Monoclinic In3Au5O4 from first principles

In3Au5O4 was built from In3Cu5O4 (C2/m; itself made from Cu2O by substitution) by replacing Cu by Ag, then replacing Ag by Au.

Method
The geometry is from PBE (VASP, 520 eV cutoff) under symmetry constraints.

Computing times, on virtual CPUs of a shared server
Method | k-points | One run
PBE (VASP) | 6×6×6 | 2.5 min on 8 CPUs
r2SCAN+rVV10 (VASP) | 6×6×6 | 6.1 min on 12 CPUs
One run is the wall time to compute the 12-atom cell from scratch, at fixed geometry with those k-points, plus any analysis of its bands, orbitals and charges, which differs between methods.

The cell's proportions changed by 43% as it relaxed. A machine-learned potential finds that this structure, once disturbed, distorts and gains at least 32 meV per atom. The density of states is a broadened average over interpolated bands, and can be 20% or more from the value at the Fermi level itself.

Structure
The crystal is monoclinic (C2/m). Its primitive cell in JSON:
{"lattice_angstrom": [[6.468, -3.1902, 0.9759], [6.468, 3.1902, 0.9759], [-3.2721, 0.0, 5.3335]], "species": ["O", "O", "O", "O", "Au", "Au", "Au", "Au", "Au", "In", "In", "In"], "fractional": [[0.8944, 0.8944, 0.6631], [0.6421, 0.6421, 0.9178], [0.3579, 0.3579, 0.0822], [0.1056, 0.1056, 0.3369], [0.0, 0.0, 0.0], [0.0, 0.0, 0.5], [0.5, 0.0, 0.0], [0.0, 0.5, 0.0], [0.5, 0.5, 0.0], [0.0, 0.5, 0.5], [0.5, 0.0, 0.5], [0.5, 0.5, 0.5]]}

Properties
Method | Formation energy (eV/atom) | Volume per atom (Å³) | Density of states within 0.4 eV of E_F (states/eV per atom)
PBE | −0.202 | 20.04 | 0.17

It has no band gap in PBE. The machine-learned potential MACE-MPA-0 has no result, as it relaxes the parent to another structure.